Relaxed structures: BiAuO3

Films of BiAuO3 with (010) faces were cut to different thicknesses. Each has the bulk's composition, and bare surfaces. Indices refer to the conventional cell of the ordered crystal (Ama2). The in-plane lattice was held at the bulk's, and all atoms relaxed.

The (010) surface of BiAuO3 (Ama2), 6.6 Å film, relaxed in PBEsol (Quantum ESPRESSO):
10
Lattice="5.6236 0.0002 0 -0.0001 3.953 0 0 0 17.6653" pbc="T T F"
O 0.034 3.067 6.67
O 2.777 3.067 6.67
Bi 1.406 1.387 6.898
Au 4.218 3.778 7.762
O 0 0.827 8.833
O 2.812 0.828 8.833
Au 1.406 3.778 9.904
Bi 4.218 1.387 10.767
O 2.846 3.067 10.996
O 5.589 3.067 10.996

The (010) surface of BiAuO3 (Ama2), 13.2 Å film, relaxed in PBEsol (Quantum ESPRESSO):
20
Lattice="5.6236 0.0002 0 -0.0001 3.953 0 0 0 24.2714" pbc="T T F"
O 0.04 3.016 6.678
O 2.772 3.016 6.678
Bi 1.406 1.257 6.789
Au 4.218 3.741 7.751
O 0.062 0.824 8.714
O 2.75 0.824 8.714
Au 1.406 3.89 9.87
Bi 4.218 1.208 11.158
O 0.062 3.239 11.195
O 2.75 3.239 11.195
O 2.874 1.262 13.076
O 5.561 1.262 13.076
Bi 1.406 3.185 13.113
Au 4.218 1.913 14.401
O 2.874 2.801 15.558
O 5.561 2.801 15.558
Au 1.406 1.765 16.52
Bi 4.218 3.233 17.483
O 2.852 1.04 17.593
O 5.584 1.04 17.593

The (010) surface of BiAuO3 (Ama2), 19.8 Å film, relaxed in PBEsol (Quantum ESPRESSO):
30
Lattice="5.6236 0.0002 0 -0.0001 3.953 0 0 0 30.8775" pbc="T T F"
O 0.04 3.001 6.683
O 2.772 3.001 6.683
Bi 1.406 1.247 6.799
Au 4.218 3.725 7.756
O 0.057 0.807 8.725
O 2.754 0.807 8.725
Au 1.406 3.864 9.872
Bi 4.218 1.173 11.139
O 0.049 3.208 11.178
O 2.762 3.208 11.178
O 2.873 1.229 13.093
O 5.562 1.229 13.093
Bi 1.406 3.167 13.125
Au 4.218 1.904 14.383
O 0 2.837 15.439
O 2.812 2.837 15.439
Au 1.406 1.904 16.494
O 0.062 1.229 17.785
O 2.75 1.229 17.785
Bi 4.218 3.167 17.752
Bi 1.406 1.172 19.739
O 2.861 3.208 19.699
O 5.574 3.208 19.699
Au 4.218 3.864 21.005
O 2.869 0.807 22.152
O 5.566 0.807 22.152
Au 1.406 3.725 23.122
Bi 4.218 1.247 24.078
O 2.852 3.001 24.195
O 5.584 3.001 24.195
